Relaxed structures: CsAsH

One point defect at a time was put into CsAsH: H vacancy; As vacancy. The perfect cell has 54 atoms. Its lattice was held, and the atoms relaxed.

CsAsH (C2/m), relaxed in r2SCAN+D3(BJ) (our DFT code):
{"group": "C2/m", "cell": {"a": 11.91, "b": 5.688, "c": 4.998, "beta": 93.47}, "sites": [["As", "4i", 0.0756, 0.5, 0.8398], ["Cs", "4i", 0.1326, 0, 0.3023], ["H", "4i", 0.1672, 0.5, 0.071]]}

CsAsH (C2/m), relaxed in LDA (CP2K):
{"group": "C2/m", "cell": {"a": 11.504, "b": 5.537, "c": 4.817, "beta": 94.42}, "sites": [["As", "4i", 0.0761, 0.5, 0.8318], ["Cs", "4i", 0.1312, 0, 0.3037], ["H", "4i", 0.1731, 0.5, 0.0739]]}

A neutral H vacancy in CsAsH (C2/m), 54-atom cell, spin-polarized, relaxed in r2SCAN (our DFT code):
53
Lattice="-6.1281 8.5445 5.1978 -6.1281 -8.5445 5.1978 12.0899 0 5.0199" pbc="T T T"
Cs 1.577 0 1.499
Cs -1.626 0 3.679
As 0.824 -2.873 4.295
As 6.887 0 4.3
As 0.824 2.873 4.295
As -5.163 0 4.419
H -2.064 -2.856 4.887
H -2.064 2.856 4.887
H 8.084 0 5.318
H 1.899 -2.858 5.396
H 1.899 2.858 5.396
H -4.143 -5.696 5.46
H -4.143 5.696 5.46
H -4.131 0 5.574
As 5.043 0 5.758
As -7.04 -5.685 6.024
As -0.99 -2.86 5.991
As -0.99 2.86 5.991
As -7.04 5.685 6.024
As -7.028 0 6.07
Cs 1.51 -5.7 6.621
Cs 7.633 -2.789 6.637
Cs 1.532 0 6.562
Cs 7.633 2.789 6.637
Cs 1.51 5.7 6.621
Cs -4.562 -2.851 6.701
Cs -4.562 2.851 6.701
Cs -1.762 -5.719 8.735
Cs 4.407 -2.807 8.732
Cs 4.407 2.807 8.732
Cs -1.762 5.719 8.735
Cs -7.755 -2.836 8.846
Cs -1.646 0 8.798
Cs -7.755 2.836 8.846
As 6.883 -5.695 9.366
As 0.815 -2.905 9.445
As 0.815 2.905 9.445
As 6.883 5.695 9.366
As -5.248 0 9.485
H 3.983 -5.675 9.933
H 3.983 5.675 9.933
H -2.085 -2.87 10.007
H 4.011 0 9.964
H -2.085 2.87 10.007
H -8.148 0 10.058
H 1.879 -2.9 10.559
H -4.185 0 10.6
H 1.879 2.9 10.559
As -1.021 -2.894 11.121
As -1.021 2.894 11.121
As -7.081 0 11.17
Cs 1.459 0 11.727
Cs -1.709 0 13.929

A neutral H vacancy in CsAsH (C2/m), 54-atom cell, spin-polarized, relaxed in PBEsol (our DFT code):
53
Lattice="-6.0424 8.4505 5.0955 -6.0424 -8.4505 5.0955 11.6721 0 4.6278" pbc="T T T"
Cs 1.528 0 1.445
Cs -1.656 0 3.55
As 6.62 0 3.998
As 0.723 -2.849 4.087
As 0.723 2.849 4.087
H -2.145 -2.834 4.691
H -2.145 2.834 4.691
H 7.844 0 5.015
H 1.816 -2.831 5.197
H 1.816 2.831 5.197
H -4.058 -5.632 5.352
H -4.058 5.632 5.352
H -4.056 0 5.464
As 4.793 0 5.512
As -1.053 -2.834 5.804
As -1.053 2.834 5.804
As -6.935 -5.619 5.933
As -6.935 5.619 5.933
As -6.92 0 5.96
Cs 7.309 -2.747 6.252
Cs 1.407 0 6.295
Cs 7.309 2.747 6.252
Cs 1.373 -5.645 6.365
Cs 1.373 5.645 6.365
Cs -4.532 -2.813 6.523
Cs -4.532 2.813 6.523
Cs 4.127 -2.771 8.287
Cs 4.127 2.771 8.287
Cs -1.853 -5.667 8.437
Cs -1.853 5.667 8.437
Cs -1.764 0 8.452
Cs -7.698 -2.801 8.609
Cs -7.698 2.801 8.609
As 6.531 -5.635 8.859
As 6.576 0 8.908
As 6.531 5.635 8.859
As 0.627 -2.863 9.031
As 0.627 2.863 9.031
As -5.27 0 9.171
H 3.65 -5.606 9.444
H 3.65 5.606 9.444
H 3.676 0 9.459
H -2.252 -2.831 9.617
H -2.252 2.831 9.617
H -8.146 0 9.769
H 1.714 -2.863 10.149
H 1.714 2.863 10.149
H -4.182 0 10.29
As -1.165 -2.846 10.735
As -1.165 2.846 10.735
As -7.058 0 10.889
Cs 1.242 0 11.266
Cs -1.916 0 13.402

A neutral H vacancy in CsAsH (C2/m), 54-atom cell, spin-polarized, relaxed in r2SCAN+D3(BJ) (our DFT code):
53
Lattice="-6.1072 8.5316 5.1715 -6.1072 -8.5316 5.1715 11.75 0 4.6423" pbc="T T T"
Cs 1.559 0 1.499
Cs -1.686 0 3.546
As 6.681 0 4.057
As 0.737 -2.872 4.17
As 0.737 2.872 4.17
As -5.144 0 4.386
H -2.158 -2.85 4.711
H -2.158 2.85 4.711
H 7.853 0 5.106
H 1.799 -2.855 5.286
H 1.799 2.855 5.286
H -4.126 -5.687 5.468
As 4.798 0 5.456
H -4.126 5.687 5.468
H -4.123 0 5.554
As -1.098 -2.856 5.83
As -1.098 2.856 5.83
As -7.03 -5.673 5.982
As -7.019 0 6.014
As -7.03 5.673 5.982
Cs 7.371 -2.799 6.347
Cs 7.371 2.799 6.347
Cs 1.388 0 6.409
Cs 1.379 -5.696 6.463
Cs 1.379 5.696 6.463
Cs -4.58 -2.84 6.646
Cs -4.58 2.84 6.646
Cs 4.119 -2.803 8.337
Cs 4.119 2.803 8.337
Cs -1.92 -5.695 8.468
Cs -1.815 0 8.53
Cs -1.92 5.695 8.468
Cs -7.798 -2.83 8.696
Cs -7.798 2.83 8.696
As 6.574 -5.69 8.982
As 6.574 5.69 8.982
As 0.623 -2.89 9.171
As 0.623 2.89 9.171
As -5.315 0 9.331
H 3.667 -5.663 9.499
H 3.685 0 9.524
H 3.667 5.663 9.499
H -2.282 -2.858 9.695
H -2.282 2.858 9.695
H -8.219 0 9.864
H 1.677 -2.884 10.295
H 1.677 2.884 10.295
H -4.262 0 10.457
As -1.228 -2.881 10.819
As -1.228 2.881 10.819
As -7.162 0 10.987
Cs 1.223 0 11.428
Cs -1.979 0 13.526

A neutral H vacancy in CsAsH (C2/m), 54-atom cell, spin-polarized, relaxed in LDA (CP2K):
53
Lattice="-5.9373 8.3059 5.0307 -5.9373 -8.3059 5.0307 11.3066 0 4.3788" pbc="T T T"
Cs 1.481 0 1.457
Cs -1.642 0 3.431
As 6.436 0 3.796
As 0.677 -2.805 3.975
As 0.677 2.805 3.975
As -4.983 0 4.23
H -2.19 -2.783 4.549
H -2.19 2.783 4.549
H 7.612 0 4.844
H 1.755 -2.778 5.088
H 1.755 2.778 5.088
H -3.964 -5.536 5.31
As 4.575 0 5.288
H -3.964 5.536 5.31
H -3.962 0 5.418
As -1.114 -2.789 5.666
As -1.114 2.789 5.666
As -6.842 -5.524 5.857
As -6.824 0 5.883
As -6.842 5.524 5.857
Cs 7.032 -2.7 6.047
Cs 7.032 2.7 6.047
Cs 1.265 -5.549 6.234
Cs 1.293 0 6.156
Cs 1.265 5.549 6.234
Cs -4.485 -2.768 6.453
Cs -4.485 2.768 6.453
Cs 3.924 -2.724 7.983
Cs 3.924 2.724 7.983
Cs -1.903 -5.574 8.186
Cs -1.808 0 8.206
Cs -1.903 5.574 8.186
Cs -7.592 -2.754 8.424
Cs -7.592 2.754 8.424
As 6.276 -5.54 8.562
As 6.276 5.54 8.562
As 0.532 -2.81 8.789
As 0.532 2.81 8.789
As -5.206 0 8.993
H 3.396 -5.505 9.113
H 3.426 0 9.125
H 3.396 5.505 9.113
H -2.347 -2.783 9.343
H -2.347 2.783 9.343
H -8.081 0 9.562
H 1.601 -2.817 9.913
H 1.601 2.817 9.913
H -4.136 0 10.117
As -1.278 -2.799 10.467
As -1.278 2.799 10.467
As -7.009 0 10.686
Cs 1.079 0 11.005
Cs -2.006 0 13.03

A neutral As vacancy in CsAsH (C2/m), 54-atom cell, relaxed in r2SCAN (our DFT code):
53
Lattice="-6.1281 8.5445 5.1978 -6.1281 -8.5445 5.1978 12.0899 0 5.0199" pbc="T T T"
Cs 1.53 0 1.286
Cs -1.535 0 3.692
As 6.885 0 4.249
As 0.914 -2.901 4.305
As 0.914 2.901 4.305
H -1.984 -2.992 4.841
H 4.006 0 4.809
H -1.984 2.992 4.841
H 7.963 0 5.344
H 1.967 -2.843 5.43
H -4.129 0 5.361
H 1.967 2.843 5.43
H -4.247 -5.612 5.477
H -4.247 5.612 5.477
As -6.988 0 5.941
As 5.067 0 5.929
As -0.928 -2.951 5.959
As -0.928 2.951 5.959
As -7.112 -5.627 6.077
As -7.112 5.627 6.077
Cs 1.614 -5.781 6.608
Cs 7.603 -2.851 6.642
Cs 1.502 0 6.61
Cs 7.603 2.851 6.642
Cs 1.614 5.781 6.608
Cs -4.516 -2.745 6.791
Cs -4.516 2.745 6.791
Cs 4.345 -2.838 8.709
Cs 4.345 2.838 8.709
Cs -1.646 -5.637 8.848
Cs -1.579 0 8.795
Cs -1.646 5.637 8.848
Cs -7.77 -2.48 8.936
Cs -7.77 2.48 8.936
As 6.893 0 9.274
As 6.762 -5.571 9.403
H -9.104 0 9.391
As 6.762 5.571 9.403
As 0.845 -2.875 9.476
As 0.845 2.875 9.476
As -5.106 0 9.555
H 4.014 0 9.869
H 3.9 -5.661 9.996
H -2.031 -2.806 10.035
H -2.031 2.806 10.035
H 3.9 5.661 9.996
H 1.916 -2.875 10.58
H -3.936 0 10.567
H 1.916 2.875 10.58
As -0.97 -2.857 11.149
As -0.97 2.857 11.149
Cs 1.535 0 11.88
Cs -1.74 0 13.926

A neutral As vacancy in CsAsH (C2/m), 54-atom cell, relaxed in PBEsol (our DFT code):
53
Lattice="-6.0424 8.4505 5.0955 -6.0424 -8.4505 5.0955 11.6721 0 4.6278" pbc="T T T"
Cs 1.475 0 1.249
Cs -1.58 0 3.552
As 6.639 0 3.978
As 0.81 -2.866 4.096
As 0.81 2.866 4.096
H 3.774 0 4.542
H -2.068 -2.956 4.649
H -2.068 2.956 4.649
H 7.733 0 5.083
H 1.884 -2.805 5.227
H 1.884 2.805 5.227
H -4.057 0 5.269
H -4.147 -5.557 5.373
H -4.147 5.557 5.373
As 4.849 0 5.676
As -0.993 -2.915 5.775
As -0.993 2.915 5.775
As -6.895 0 5.87
As -6.992 -5.568 5.993
As -6.992 5.568 5.993
Cs 1.476 -5.72 6.343
Cs 7.303 -2.832 6.281
Cs 7.303 2.832 6.281
Cs 1.476 5.72 6.343
Cs 1.373 0 6.351
Cs -4.495 -2.726 6.607
Cs -4.495 2.726 6.607
Cs 4.075 -2.811 8.293
Cs 4.075 2.811 8.293
Cs -1.687 0 8.448
Cs -1.759 -5.602 8.516
Cs -1.759 5.602 8.516
Cs -7.727 -2.46 8.705
Cs -7.727 2.46 8.705
As 6.53 0 8.779
As 6.43 -5.533 8.896
As 6.43 5.533 8.896
As 0.652 -2.863 9.036
As 0.652 2.863 9.036
H -9.013 0 9.188
As -5.15 0 9.238
H 3.673 0 9.39
H 3.579 -5.594 9.515
H 3.579 5.594 9.515
H -2.211 -2.786 9.616
H -2.211 2.786 9.616
H 1.739 -2.856 10.152
H -3.941 0 10.231
H 1.739 2.856 10.152
As -1.128 -2.829 10.737
As -1.128 2.829 10.737
Cs 1.276 0 11.348
Cs -1.921 0 13.402

A neutral As vacancy in CsAsH (C2/m), 54-atom cell, relaxed in r2SCAN+D3(BJ) (our DFT code):
53
Lattice="-6.1072 8.5316 5.1715 -6.1072 -8.5316 5.1715 11.75 0 4.6423" pbc="T T T"
Cs 1.513 0 1.32
Cs -1.625 0 3.557
As 6.671 0 3.986
As 0.805 -2.891 4.168
As 0.805 2.891 4.168
H 3.782 0 4.509
H -2.094 -2.976 4.664
H -2.094 2.976 4.664
H 7.735 0 5.096
H 1.852 -2.836 5.299
H 1.852 2.836 5.299
H -4.12 0 5.372
H -4.217 -5.615 5.502
H -4.217 5.615 5.502
As 4.835 0 5.638
As -1.05 -2.931 5.794
As -1.05 2.931 5.794
As -7.09 -5.626 6.037
As -7.09 5.626 6.037
Cs 7.346 -2.85 6.345
Cs 7.346 2.85 6.345
Cs 1.368 0 6.444
Cs 1.488 -5.747 6.462
Cs 1.488 5.747 6.462
Cs -4.553 -2.741 6.732
Cs -4.553 2.741 6.732
Cs 4.079 -2.833 8.329
Cs 4.079 2.833 8.329
Cs -1.822 -5.653 8.543
Cs -1.745 0 8.526
Cs -1.822 5.653 8.543
Cs -7.803 -2.488 8.82
Cs -7.803 2.488 8.82
As 6.574 0 8.896
As 6.475 -5.577 9.027
As 6.475 5.577 9.027
As 0.651 -2.878 9.174
As 0.651 2.878 9.174
H -9.056 0 9.411
H 3.686 0 9.444
As -5.194 0 9.455
H 3.599 -5.649 9.561
H 3.599 5.649 9.561
H -2.235 -2.817 9.7
H -2.235 2.817 9.7
H 1.71 -2.87 10.29
H 1.71 2.87 10.29
H -3.993 0 10.433
As 4.757 0 10.554
As -1.18 -2.866 10.82
As -1.18 2.866 10.82
Cs 1.268 0 11.53
Cs -1.997 0 13.511

A neutral As vacancy in CsAsH (C2/m), 54-atom cell, relaxed in LDA (CP2K):
53
Lattice="-5.9373 8.3059 5.0307 -5.9373 -8.3059 5.0307 11.3066 0 4.3788" pbc="T T T"
Cs 1.392 0 1.354
Cs -1.613 0 3.455
As 6.412 0 3.735
As 0.742 -2.818 3.976
As 0.742 2.818 3.976
H 3.551 0 4.303
H -2.133 -2.891 4.515
H -2.133 2.891 4.515
H 7.498 0 4.836
H 1.808 -2.764 5.103
H 1.808 2.764 5.103
H -4.04 -5.481 5.344
H -3.985 0 5.257
H -4.04 5.481 5.344
As 4.619 0 5.428
As -1.07 -2.849 5.643
As -1.07 2.849 5.643
As -6.828 0 5.818
As -6.899 -5.482 5.902
As -6.899 5.482 5.902
Cs 7.019 -2.767 6.052
Cs 7.019 2.767 6.052
Cs 1.352 -5.597 6.211
Cs 1.266 0 6.194
Cs 1.352 5.597 6.211
Cs -4.471 -2.692 6.504
Cs -4.471 2.692 6.504
Cs 3.894 -2.765 7.991
Cs 3.894 2.765 7.991
Cs -1.825 -5.508 8.223
Cs -1.699 0 8.2
Cs -1.825 5.508 8.223
Cs -7.594 -2.497 8.527
As 6.262 0 8.506
Cs -7.594 2.497 8.527
As 6.199 -5.471 8.602
As 6.199 5.471 8.602
As 0.566 -2.805 8.792
As 0.566 2.805 8.792
As -5.068 0 9.021
H 3.394 0 9.084
H 3.335 -5.502 9.159
H 3.335 5.502 9.159
H -2.308 -2.715 9.329
H -2.308 2.715 9.329
H -8.654 0 9.354
H 1.63 -2.801 9.92
H 1.63 2.801 9.92
H -3.886 0 10.032
As -1.245 -2.788 10.455
As -1.245 2.788 10.455
Cs 1.117 0 11.108
Cs -2.02 0 13.016
